Relaxed structures: IrRh2Co9

Biaxial strain was applied to IrRh2Co9 in the (0001) plane. Positive strain is tensile. The atoms and the rest of the lattice relaxed, so that the only stress is the imposed one.

IrRh2Co9 (P-62m), +0.75% biaxial strain in the (0001) plane, spin-polarized, relaxed in PBE (VASP):
{"group": "P-62m", "cell": {"a": 4.536, "c": 8.155}, "sites": [["Co", "1a", 0, 0, 0], ["Co", "2c", "1/3", "2/3", 0], ["Co", "6i", 0, 0.6673, 0.2392], ["Ir", "1b", 0, 0, 0.5], ["Rh", "2d", "1/3", "2/3", 0.5]]}

IrRh2Co9 (P-62m), +1.5% biaxial strain in the (0001) plane, spin-polarized, relaxed in PBE (VASP):
{"group": "P-62m", "cell": {"a": 4.569, "c": 8.117}, "sites": [["Co", "1a", 0, 0, 0], ["Co", "2c", "1/3", "2/3", 0], ["Co", "6i", 0, 0.6674, 0.2392], ["Ir", "1b", 0, 0, 0.5], ["Rh", "2d", "1/3", "2/3", 0.5]]}

IrRh2Co9 (P-62m), +2.25% biaxial strain in the (0001) plane, spin-polarized, relaxed in PBE (VASP):
{"group": "P-62m", "cell": {"a": 4.603, "c": 8.078}, "sites": [["Co", "1a", 0, 0, 0], ["Co", "2c", "1/3", "2/3", 0], ["Co", "6i", 0, 0.6675, 0.2392], ["Ir", "1b", 0, 0, 0.5], ["Rh", "2d", "1/3", "2/3", 0.5]]}

IrRh2Co9 (P-62m), +2.25% biaxial strain in the (0001) plane, other dimensions held, spin-polarized, relaxed in PBE (VASP):
{"group": "P-62m", "cell": {"a": 4.603, "c": 8.191}, "sites": [["Co", "1a", 0, 0, 0], ["Co", "2c", "1/3", "2/3", 0], ["Co", "6i", 0, 0.6677, 0.2395], ["Ir", "1b", 0, 0, 0.5], ["Rh", "2d", "1/3", "2/3", 0.5]]}
